Relaxed structures: TaMo3CN

Biaxial strain was applied to TaMo3CN in the (001) plane. Positive strain is tensile. Indices refer to the conventional cell of the ordered crystal (Cm). The atoms and the rest of the lattice relaxed, so that the only stress is the imposed one.

TaMo3CN (Cm), relaxed in PBEsol (VASP):
{"group": "Cm", "cell": {"a": 9.93, "b": 2.944, "c": 5.152, "beta": 100.08}, "sites": [["C", "2a", 0.4971, 0, 0.4986], ["Mo", "2a", 0.1301, 0.5, 0.872], ["Mo", "2a", 0.3682, 0, 0.1251], ["Mo", "2a", 0.3761, 0.5, 0.6318], ["N", "2a", 0.499, 0.5, 0.0023], ["Ta", "2a", 0.1295, 0, 0.3702]]}

TaMo3CN (Cm), +0.75% biaxial strain in the (001) plane, relaxed in r2SCAN (VASP):
{"group": "Cm", "cell": {"a": 10.133, "b": 2.967, "c": 5.138, "beta": 100.04}, "sites": [["C", "2a", 0.4975, 0, 0.4995], ["Mo", "2a", 0.1319, 0.5, 0.8729], ["Mo", "2a", 0.3673, 0, 0.1252], ["Mo", "2a", 0.3756, 0.5, 0.6299], ["N", "2a", 0.499, 0.5, 0.0023], ["Ta", "2a", 0.1287, 0, 0.3703]]}

TaMo3CN (Cm), +0.75% biaxial strain in the (001) plane, relaxed in PBEsol (VASP):
{"group": "Cm", "cell": {"a": 10.005, "b": 2.966, "c": 5.116, "beta": 100.34}, "sites": [["C", "2a", 0.4972, 0, 0.4991], ["Mo", "2a", 0.1301, 0.5, 0.8751], ["Mo", "2a", 0.3687, 0, 0.1223], ["Mo", "2a", 0.3757, 0.5, 0.6285], ["N", "2a", 0.499, 0.5, 0.0018], ["Ta", "2a", 0.1293, 0, 0.3731]]}

TaMo3CN (Cm), +1.5% biaxial strain in the (001) plane, relaxed in r2SCAN (VASP):
{"group": "Cm", "cell": {"a": 10.209, "b": 2.99, "c": 5.099, "beta": 100.48}, "sites": [["C", "2a", 0.4976, 0, 0.5001], ["Mo", "2a", 0.1321, 0.5, 0.8773], ["Mo", "2a", 0.3677, 0, 0.1211], ["Mo", "2a", 0.375, 0.5, 0.6252], ["N", "2a", 0.499, 0.5, 0.0018], ["Ta", "2a", 0.1286, 0, 0.3745]]}

TaMo3CN (Cm), +1.5% biaxial strain in the (001) plane, relaxed in PBEsol (VASP):
{"group": "Cm", "cell": {"a": 10.079, "b": 2.988, "c": 5.08, "beta": 100.71}, "sites": [["C", "2a", 0.4972, 0, 0.4997], ["Mo", "2a", 0.1303, 0.5, 0.8787], ["Mo", "2a", 0.3691, 0, 0.119], ["Mo", "2a", 0.3753, 0.5, 0.6248], ["N", "2a", 0.499, 0.5, 0.0013], ["Ta", "2a", 0.1291, 0, 0.3765]]}

TaMo3CN (Cm), +2.25% biaxial strain in the (001) plane, relaxed in r2SCAN (VASP):
{"group": "Cm", "cell": {"a": 10.284, "b": 3.012, "c": 5.059, "beta": 101.22}, "sites": [["C", "2a", 0.4975, 0, 0.5009], ["Mo", "2a", 0.1328, 0.5, 0.8834], ["Mo", "2a", 0.3681, 0, 0.1153], ["Mo", "2a", 0.3741, 0.5, 0.6189], ["N", "2a", 0.4991, 0.5, 0.001], ["Ta", "2a", 0.1284, 0, 0.3804]]}

TaMo3CN (Cm), +2.25% biaxial strain in the (001) plane, relaxed in PBEsol (VASP):
{"group": "Cm", "cell": {"a": 10.154, "b": 3.011, "c": 5.044, "beta": 101.21}, "sites": [["C", "2a", 0.4972, 0, 0.5003], ["Mo", "2a", 0.1308, 0.5, 0.8829], ["Mo", "2a", 0.3694, 0, 0.1151], ["Mo", "2a", 0.3747, 0.5, 0.6204], ["N", "2a", 0.499, 0.5, 0.0006], ["Ta", "2a", 0.1289, 0, 0.3806]]}

TaMo3CN (Cm), +2.25% biaxial strain in the (001) plane, other dimensions held, relaxed in r2SCAN (VASP):
{"group": "Cm", "cell": {"a": 10.284, "b": 3.012, "c": 5.177, "beta": 100.01}, "sites": [["C", "2a", 0.4976, 0, 0.4993], ["Mo", "2a", 0.1313, 0.5, 0.8727], ["Mo", "2a", 0.3678, 0, 0.1257], ["Mo", "2a", 0.3769, 0.5, 0.6302], ["N", "2a", 0.499, 0.5, 0.0025], ["Ta", "2a", 0.1274, 0, 0.3695]]}

TaMo3CN (Cm), +2.25% biaxial strain in the (001) plane, other dimensions held, relaxed in PBEsol (VASP):
{"group": "Cm", "cell": {"a": 10.154, "b": 3.011, "c": 5.156, "beta": 100.3}, "sites": [["C", "2a", 0.4973, 0, 0.499], ["Mo", "2a", 0.1291, 0.5, 0.875], ["Mo", "2a", 0.3696, 0, 0.1226], ["Mo", "2a", 0.3771, 0.5, 0.6287], ["N", "2a", 0.4988, 0.5, 0.0021], ["Ta", "2a", 0.1281, 0, 0.3725]]}
